Relaxed structures: MoP

In MoP, every P atom was replaced by C, N or Sb. Each began in the structure of MoP, and the atoms and the lattice relaxed within its symmetry.

MoSb (P-6m2), relaxed in LDA (CP2K):
{"group": "P-6m2", "cell": {"a": 3.525, "c": 3.549}, "sites": [["Mo", "1e", "2/3", "1/3", 0], ["Sb", "1b", 0, 0, 0.5]]}
